Relaxed structures: MgCdS2

Biaxial strain was applied to MgCdS2 in the (10-10) plane. Positive strain is tensile. Indices refer to the conventional cell of the ordered crystal (R3m). On the cubic axes of the simpler crystal in which Mg and Cd aren't told apart, (10-10) is of the type {211}. The atoms and the rest of the lattice relaxed, so that the only stress is the imposed one.

MgCdS2 (R3m), relaxed in PBE (SIESTA):
{"group": "R3m", "cell": {"a": 4.133, "c": 20.191}, "sites": [["Cd", "3a", 0, 0, 0.5008], ["Mg", "3a", 0, 0, 0.999], ["S", "3a", 0, 0, 0.1219], ["S", "3a", 0, 0, 0.6283]]}

MgCdS2 (R3m), -3% biaxial strain in the (10-10) plane, relaxed in PBEsol (VASP):
{"group": "Cm", "cell": {"a": 7.276, "b": 3.943, "c": 6.927, "beta": 112.34}, "sites": [["Cd", "2a", 0.4962, 0, 0.499], ["Mg", "2a", 0.4951, 0.5, 0.9924], ["S", "2a", 0.1257, 0, 0.369], ["S", "2a", 0.1331, 0.5, 0.8896]]}

MgCdS2 (R3m), -3% biaxial strain in the (10-10) plane, relaxed in PBE (SIESTA):
{"group": "Cm", "cell": {"a": 7.383, "b": 4.009, "c": 7.044, "beta": 112.12}, "sites": [["Cd", "2a", 0.4962, 0, 0.4994], ["Mg", "2a", 0.4957, 0.5, 0.993], ["S", "2a", 0.125, 0, 0.3682], ["S", "2a", 0.133, 0.5, 0.8895]]}

MgCdS2 (R3m), -1.5% biaxial strain in the (10-10) plane, relaxed in PBEsol (VASP):
{"group": "Cm", "cell": {"a": 7.157, "b": 4.004, "c": 6.968, "beta": 110.93}, "sites": [["Cd", "2a", 0.4985, 0, 0.5009], ["Mg", "2a", 0.4971, 0.5, 0.9946], ["S", "2a", 0.1238, 0, 0.3675], ["S", "2a", 0.1306, 0.5, 0.887]]}

MgCdS2 (R3m), -1.5% biaxial strain in the (10-10) plane, relaxed in PBE (SIESTA):
{"group": "Cm", "cell": {"a": 7.271, "b": 4.071, "c": 7.091, "beta": 110.8}, "sites": [["Cd", "2a", 0.4986, 0, 0.5011], ["Mg", "2a", 0.4974, 0.5, 0.9951], ["S", "2a", 0.1235, 0, 0.3668], ["S", "2a", 0.1306, 0.5, 0.887]]}

MgCdS2 (R3m), +1.5% biaxial strain in the (10-10) plane, relaxed in PBEsol (VASP):
{"group": "Cm", "cell": {"a": 6.926, "b": 4.126, "c": 7.056, "beta": 108.13}, "sites": [["Cd", "2a", 0.0031, 0.5, 0.5041], ["Mg", "2a", 0.0004, 0, 0.9982], ["S", "2a", 0.1205, 0, 0.3651], ["S", "2a", 0.126, 0.5, 0.8826]]}

MgCdS2 (R3m), +1.5% biaxial strain in the (10-10) plane, relaxed in PBE (SIESTA):
{"group": "Cm", "cell": {"a": 7.052, "b": 4.195, "c": 7.192, "beta": 108.23}, "sites": [["Cd", "2a", 0.0032, 0.5, 0.5039], ["Mg", "2a", 0.0002, 0, 0.9985], ["S", "2a", 0.1207, 0, 0.3646], ["S", "2a", 0.126, 0.5, 0.883]]}

MgCdS2 (R3m), +3% biaxial strain in the (10-10) plane, relaxed in PBEsol (VASP):
{"group": "Cm", "cell": {"a": 6.813, "b": 4.187, "c": 7.099, "beta": 106.62}, "sites": [["Cd", "2a", 0.0052, 0.5, 0.5054], ["Mg", "2a", 0.0018, 0, 0.9995], ["S", "2a", 0.1192, 0, 0.3642], ["S", "2a", 0.1239, 0.5, 0.8808]]}

MgCdS2 (R3m), +3% biaxial strain in the (10-10) plane, relaxed in PBE (SIESTA):
{"group": "Cm", "cell": {"a": 6.947, "b": 4.257, "c": 7.247, "beta": 107.03}, "sites": [["Cd", "2a", 0.0052, 0.5, 0.505], ["Mg", "2a", 0.0015, 0, 0.9996], ["S", "2a", 0.1192, 0, 0.3638], ["S", "2a", 0.124, 0.5, 0.8815]]}

MgCdS2 (R3m), +3% biaxial strain in the (10-10) plane, other dimensions held, relaxed in PBEsol (VASP):
{"group": "Cm", "cell": {"a": 7.041, "b": 4.187, "c": 7.199, "beta": 109.03}, "sites": [["Cd", "2a", 0.4968, 0, 0.4966], ["Mg", "2a", 0.4989, 0.5, 0.0015], ["S", "2a", 0.3743, 0, 0.1181], ["S", "2a", 0.3799, 0.5, 0.6338]]}

MgCdS2 (R3m), +3% biaxial strain in the (10-10) plane, other dimensions held, relaxed in PBE (SIESTA):
{"group": "Cm", "cell": {"a": 7.159, "b": 4.257, "c": 7.332, "beta": 109.0}, "sites": [["Cd", "2a", 0.4967, 0, 0.4969], ["Mg", "2a", 0.4994, 0.5, 0.0011], ["S", "2a", 0.3743, 0, 0.1175], ["S", "2a", 0.3797, 0.5, 0.6345]]}
